Relaxed structures: TiSi3C4

A uniaxial stress strained TiSi3C4 along [1-100]. Positive strain is tensile. Indices refer to the conventional cell of the ordered crystal (P3m1). The atoms and the rest of the lattice relaxed, so that the only stress is the imposed one.

TiSi3C4 (P3m1), relaxed in GAM (VASP):
{"group": "P3m1", "cell": {"a": 3.119, "c": 10.385}, "sites": [["C", "1a", 0, 0, 0.7358], ["C", "1b", "1/3", "2/3", 0.0154], ["C", "1b", "1/3", "2/3", 0.4965], ["C", "1c", "2/3", "1/3", 0.2548], ["Si", "1b", "1/3", "2/3", 0.1959], ["Si", "1b", "1/3", "2/3", 0.6799], ["Si", "1c", "2/3", "1/3", 0.4377], ["Ti", "1a", 0, 0, 0.9359]]}

TiSi3C4 (P3m1), +0.8% uniaxial strain along [1-100], relaxed in r2SCAN (VASP):
{"group": "Cm", "cell": {"a": 5.458, "b": 3.121, "c": 10.389, "beta": 90.08}, "sites": [["C", "2a", 0.1657, 0.5, 0.0147], ["C", "2a", 0.1672, 0.5, 0.4967], ["C", "2a", 0.3347, 0, 0.2546], ["C", "2a", 0.4994, 0.5, 0.7362], ["Si", "2a", 0.1666, 0.5, 0.6803], ["Si", "2a", 0.1673, 0.5, 0.1956], ["Si", "2a", 0.3344, 0, 0.4379], ["Ti", "2a", 0.4979, 0.5, 0.936]]}

TiSi3C4 (P3m1), +0.8% uniaxial strain along [1-100], relaxed in PBEsol (Quantum ESPRESSO):
{"group": "Cm", "cell": {"a": 5.449, "b": 3.115, "c": 10.369, "beta": 90.09}, "sites": [["C", "2a", 0.1655, 0.5, 0.0139], ["C", "2a", 0.1673, 0.5, 0.497], ["C", "2a", 0.3349, 0, 0.2545], ["C", "2a", 0.4994, 0.5, 0.7368], ["Si", "2a", 0.1667, 0.5, 0.681], ["Si", "2a", 0.1672, 0.5, 0.1953], ["Si", "2a", 0.3346, 0, 0.438], ["Ti", "2a", 0.4977, 0.5, 0.9355]]}

TiSi3C4 (P3m1), +0.8% uniaxial strain along [1-100], relaxed in GAM (VASP):
{"group": "Cm", "cell": {"a": 5.446, "b": 3.114, "c": 10.375, "beta": 90.06}, "sites": [["C", "2a", 0.1659, 0.5, 0.0151], ["C", "2a", 0.1671, 0.5, 0.4965], ["C", "2a", 0.3347, 0, 0.2546], ["C", "2a", 0.4994, 0.5, 0.7359], ["Si", "2a", 0.1665, 0.5, 0.6801], ["Si", "2a", 0.1673, 0.5, 0.1958], ["Si", "2a", 0.3343, 0, 0.4378], ["Ti", "2a", 0.4982, 0.5, 0.9361]]}

TiSi3C4 (P3m1), +1.6% uniaxial strain along [1-100], relaxed in r2SCAN (VASP):
{"group": "Cm", "cell": {"a": 5.502, "b": 3.116, "c": 10.378, "beta": 90.12}, "sites": [["C", "2a", 0.1652, 0.5, 0.0144], ["C", "2a", 0.1676, 0.5, 0.4968], ["C", "2a", 0.3361, 0, 0.2545], ["C", "2a", 0.4986, 0.5, 0.7362], ["Si", "2a", 0.1663, 0.5, 0.6805], ["Si", "2a", 0.1679, 0.5, 0.1955], ["Si", "2a", 0.3353, 0, 0.4379], ["Ti", "2a", 0.4963, 0.5, 0.9362]]}

TiSi3C4 (P3m1), +1.6% uniaxial strain along [1-100], relaxed in PBEsol (Quantum ESPRESSO):
{"group": "Cm", "cell": {"a": 5.492, "b": 3.11, "c": 10.356, "beta": 90.15}, "sites": [["C", "2a", 0.1647, 0.5, 0.0136], ["C", "2a", 0.1678, 0.5, 0.497], ["C", "2a", 0.3364, 0, 0.2543], ["C", "2a", 0.4986, 0.5, 0.7368], ["Si", "2a", 0.1665, 0.5, 0.6812], ["Si", "2a", 0.1679, 0.5, 0.1952], ["Si", "2a", 0.3357, 0, 0.4381], ["Ti", "2a", 0.4958, 0.5, 0.9358]]}

TiSi3C4 (P3m1), +1.6% uniaxial strain along [1-100], relaxed in GAM (VASP):
{"group": "Cm", "cell": {"a": 5.489, "b": 3.11, "c": 10.364, "beta": 90.1}, "sites": [["C", "2a", 0.1655, 0.5, 0.0148], ["C", "2a", 0.1674, 0.5, 0.4965], ["C", "2a", 0.3359, 0, 0.2545], ["C", "2a", 0.4985, 0.5, 0.736], ["Si", "2a", 0.1662, 0.5, 0.6803], ["Si", "2a", 0.1679, 0.5, 0.1957], ["Si", "2a", 0.3351, 0, 0.4379], ["Ti", "2a", 0.4968, 0.5, 0.9363]]}

TiSi3C4 (P3m1), +2.4% uniaxial strain along [1-100], relaxed in r2SCAN (VASP):
{"group": "Cm", "cell": {"a": 5.545, "b": 3.112, "c": 10.366, "beta": 90.16}, "sites": [["C", "2a", 0.1647, 0.5, 0.0141], ["C", "2a", 0.168, 0.5, 0.4968], ["C", "2a", 0.3374, 0, 0.2544], ["C", "2a", 0.4977, 0.5, 0.7363], ["Si", "2a", 0.1659, 0.5, 0.6807], ["Si", "2a", 0.1686, 0.5, 0.1953], ["Si", "2a", 0.3361, 0, 0.438], ["Ti", "2a", 0.4949, 0.5, 0.9364]]}

TiSi3C4 (P3m1), +2.4% uniaxial strain along [1-100], relaxed in PBEsol (Quantum ESPRESSO):
{"group": "Cm", "cell": {"a": 5.536, "b": 3.105, "c": 10.343, "beta": 90.19}, "sites": [["C", "2a", 0.1642, 0.5, 0.0132], ["C", "2a", 0.1682, 0.5, 0.497], ["C", "2a", 0.3378, 0, 0.2541], ["C", "2a", 0.4976, 0.5, 0.7369], ["Si", "2a", 0.1661, 0.5, 0.6815], ["Si", "2a", 0.1686, 0.5, 0.1951], ["Si", "2a", 0.3366, 0, 0.4382], ["Ti", "2a", 0.4943, 0.5, 0.936]]}

TiSi3C4 (P3m1), +2.4% uniaxial strain along [1-100], relaxed in GAM (VASP):
{"group": "Cm", "cell": {"a": 5.532, "b": 3.106, "c": 10.353, "beta": 90.13}, "sites": [["C", "2a", 0.165, 0.5, 0.0145], ["C", "2a", 0.1678, 0.5, 0.4966], ["C", "2a", 0.3371, 0, 0.2544], ["C", "2a", 0.4978, 0.5, 0.736], ["Si", "2a", 0.1658, 0.5, 0.6805], ["Si", "2a", 0.1686, 0.5, 0.1955], ["Si", "2a", 0.3357, 0, 0.4379], ["Ti", "2a", 0.4955, 0.5, 0.9365]]}

TiSi3C4 (P3m1), +2.4% uniaxial strain along [1-100], other dimensions held, relaxed in r2SCAN (VASP):
{"group": "Cm", "cell": {"a": 5.545, "b": 3.126, "c": 10.4, "beta": 90.0}, "sites": [["C", "2a", 0.1657, 0.5, 0.9859], ["C", "2a", 0.1674, 0.5, 0.5032], ["C", "2a", 0.3369, 0, 0.7456], ["C", "2a", 0.4973, 0.5, 0.2636], ["Si", "2a", 0.1654, 0.5, 0.3193], ["Si", "2a", 0.1687, 0.5, 0.8047], ["Si", "2a", 0.3354, 0, 0.5621], ["Ti", "2a", 0.4965, 0.5, 0.0635]]}

TiSi3C4 (P3m1), +2.4% uniaxial strain along [1-100], other dimensions held, relaxed in PBEsol (Quantum ESPRESSO):
{"group": "Cm", "cell": {"a": 5.535, "b": 3.121, "c": 10.38, "beta": 90.0}, "sites": [["C", "2a", 0.1655, 0.5, 0.9867], ["C", "2a", 0.1674, 0.5, 0.503], ["C", "2a", 0.3372, 0, 0.7458], ["C", "2a", 0.4969, 0.5, 0.2631], ["Si", "2a", 0.1654, 0.5, 0.3186], ["Si", "2a", 0.1688, 0.5, 0.8049], ["Si", "2a", 0.3357, 0, 0.5618], ["Ti", "2a", 0.4963, 0.5, 0.0639]]}

TiSi3C4 (P3m1), +2.4% uniaxial strain along [1-100], other dimensions held, relaxed in GAM (VASP):
{"group": "Cm", "cell": {"a": 5.532, "b": 3.119, "c": 10.385, "beta": 90.0}, "sites": [["C", "2a", 0.1658, 0.5, 0.9855], ["C", "2a", 0.1673, 0.5, 0.5034], ["C", "2a", 0.3367, 0, 0.7456], ["C", "2a", 0.4975, 0.5, 0.2639], ["Si", "2a", 0.1654, 0.5, 0.3196], ["Si", "2a", 0.1687, 0.5, 0.8045], ["Si", "2a", 0.3352, 0, 0.5621], ["Ti", "2a", 0.4968, 0.5, 0.0634]]}
